Tetragonal CrRh6Ru from first principles

CrRh6Ru was built from CrRh6Pt (P4/mmm) by replacing Pt by Ru.

PBEsol: plane-wave DFT (our DFT code), gave the structure
SevenNet-l3i5: machine-learned potential, relaxed for itself
MS-PBEl: meta-GGA DFT (VASP), relaxed for itself

Computing times, on virtual CPUs of a shared AMD EPYC server
Method | k-points | One run
PBEsol (our DFT code) | 10×10×5 | 77 s on 1 CPU
MS-PBEl (VASP) | 10×10×5 | not given
SevenNet-l3i5 | n/a | under 1 s on 1 CPU
PBEsol+DMFT (w2dynamics) | 12×12×6 | not given
One run is the wall time to compute the 8-atom cell from scratch, at fixed geometry with those k-points, plus any analysis of its bands, orbitals and charges, which differs between methods. DMFT's k-points and times are for primitive cells, which can have fewer atoms, and one run covers its bands and all the iterations of its loop.

MS-PBEl is a meta-GGA “made simple”, meant for molecules on metals. The density of states is a broadened average over interpolated bands, and can be 20% or more from the value at the Fermi level itself. Bulk CrRh6Ru was computed with parallel spins. At its relaxed geometry under PBEsol, the lower of two antiparallel starts ends within 15 meV per magnetic atom, so the true order is left open.

The crystal is tetragonal (P4/mmm). Its primitive cell in extended XYZ format, in Å:
8
Lattice="3.7575 0 0 0 3.7575 0 0 0 7.5283" pbc="T T T"
Cr 0 0 0
Rh 1.879 1.879 0
Rh 1.879 1.879 3.764
Rh 0 1.879 1.867
Rh 0 1.879 5.661
Rh 1.879 0 1.867
Rh 1.879 0 5.661
Ru 0 0 3.764

Formation energy (eV/atom): PBEsol gives −0.031, SevenNet-l3i5 gives −0.049
Spin moment per atom (μB): PBEsol gives 0.21, MS-PBEl gives 0.31
Volume per atom (Å³): PBEsol gives 13.29, SevenNet-l3i5 gives 13.98
Bulk modulus (GPa): PBEsol gives 284, SevenNet-l3i5 gives 257
Density of states at E_F (states/eV per atom): PBEsol gives 1.13, MS-PBEl gives 0.96
Shear modulus (GPa): PBEsol gives 181, SevenNet-l3i5 gives 105
Debye temperature from elasticity (K): PBEsol gives 540, SevenNet-l3i5 gives 419
Highest phonon at Γ (cm⁻¹): PBEsol gives 247, SevenNet-l3i5 gives 212

It has no band gap in PBEsol. r2SCAN in our DFT code has no result, as its electronic state failed the program's own checks. Dynamical mean-field theory (PBEsol+DMFT in w2dynamics; U = 4.5 eV and J = 0.7 eV on Cr d; U = 4.5 eV and J = 0.67 eV on Rh d; U = 4.7 eV and J = 0.62 eV on Ru d) describes the paramagnet at 600 K. Such results depend on U and J. The paramagnet is a metal whose quasiparticles are damped, so its mass enhancement is rough. It has a mass enhancement of 1.9 and unscreened d moments of up to 1.8 μB.

At 0 K, PBEsol finds no imaginary vibration at the zone centre, though SevenNet-l3i5 finds a vibration that is very soft or unstable.